Crystal record: Ba4EuAl2Si7 (C2/m)

The starting structure is that of Ba5Al2Ge7 (C2/m), with the Ba on one of its sites replaced by Eu, and Ge replaced by Si.

Method
VASP relaxed the atoms and the lattice in PBE+U, with PBE PAW potentials (Al, Si, Ba_sv_GW, Eu), a 520 eV cutoff, Gaussian smearing of 0.1 eV, U = 6 eV on Eu f and 4×4×2 k-points along the computed cell's own vectors. The spins are collinear and spin–orbit coupling is left out, so no moment has an orbital part. An atom's moment is the part within a sphere round it, so the atoms' moments needn't add up to the cell's. In a test, a search of spin orders like the one below ended with antiparallel spins for three in four known antiferromagnets, and with parallel ones for seven in eight ferromagnets.

Computing times, on virtual CPUs of a shared Intel Xeon server
Method | k-points | Work | Runs | Total CPU time
PBE+U (VASP) | 4×4×2 | 1 cell of 28 atoms, relaxed | 4 | 16 h
A total includes any relaxation, mostly from another method's geometry, and further runs for band edges, spin states, other properties or references, whose cells and meshes can differ.

The PBE+U formation energy is against the pure elements, each relaxed by the same method, and has no fitted corrections. In a test on known compounds, such values lay typically 0.05 eV per atom from measured enthalpies, and over 0.18 in one case of ten. It doesn't show whether the crystal is stable against other compounds.

Structure
The crystal is monoclinic (C2/m). Its 28-atom cell in POSCAR format:
Ba4EuAl2Si7
1.0
4.2115 -5.1181 0.0032
4.2115 5.1181 0.0032
-4.1856 0 17.6521
Al Si Ba Eu
4 14 8 2
Direct
0.7768 0.7768 0.0709
0.0818 0.0818 0.2701
0.9182 0.9182 0.7299
0.2232 0.2232 0.9291
0.6407 0.6407 0.6348
0.7051 0.7051 0.9304
0.0683 0.0683 0.1333
0.3593 0.3593 0.3652
0.5739 0.5739 0.1495
0.9317 0.9317 0.8667
0.1824 0.1824 0.4559
0.6643 0.0271 0.634
0.3357 0.9729 0.366
0.8176 0.8176 0.5441
0.0271 0.6643 0.634
0.9729 0.3357 0.366
0.2949 0.2949 0.0696
0.4261 0.4261 0.8505
0.2496 0.7504 0
0.8766 0.4247 0.7841
0.2407 0.2407 0.6425
0.7593 0.7593 0.3575
0.4247 0.8766 0.7841
0.7504 0.2496 0
0.5753 0.1234 0.2159
0.1234 0.5753 0.2159
0.7043 0.2957 0.5
0.2957 0.7043 0.5

Spin moments in μB, in the same order of atoms:
PBE+U: 0.00 0.00 0.00 0.00 −0.01 0.00 0.00 −0.01 0.00 0.00 −0.01 −0.01 −0.01 −0.01 −0.01 −0.01 0.00 0.00 0.00 0.00 0.00 0.00 0.00 0.00 0.00 0.00 6.74 6.74

Results
Property | Method and value
Net spin moment of the 28-atom cell | PBE+U gives 14.22 μB
Formation energy | PBE+U gives −0.404 eV/atom
Volume | PBE+U gives 27.18 Å³ per atom

In PBE+U the state given has parallel spins, and no gap or one of under 0.1 eV. Its spins started with sizes of 7 μB on Eu. The crystal was first relaxed from a start with parallel spins, and one other pattern of signs was then tried at that geometry. The first state is the one given. The other had antiparallel spins that cancel, and lay within 1 meV per atom of Eu of it, above or below. So small a difference leaves the true order open. The relaxation kept the symmetry of the atoms and their starting spins. Any distortions of under 0.02 Å were then averaged out.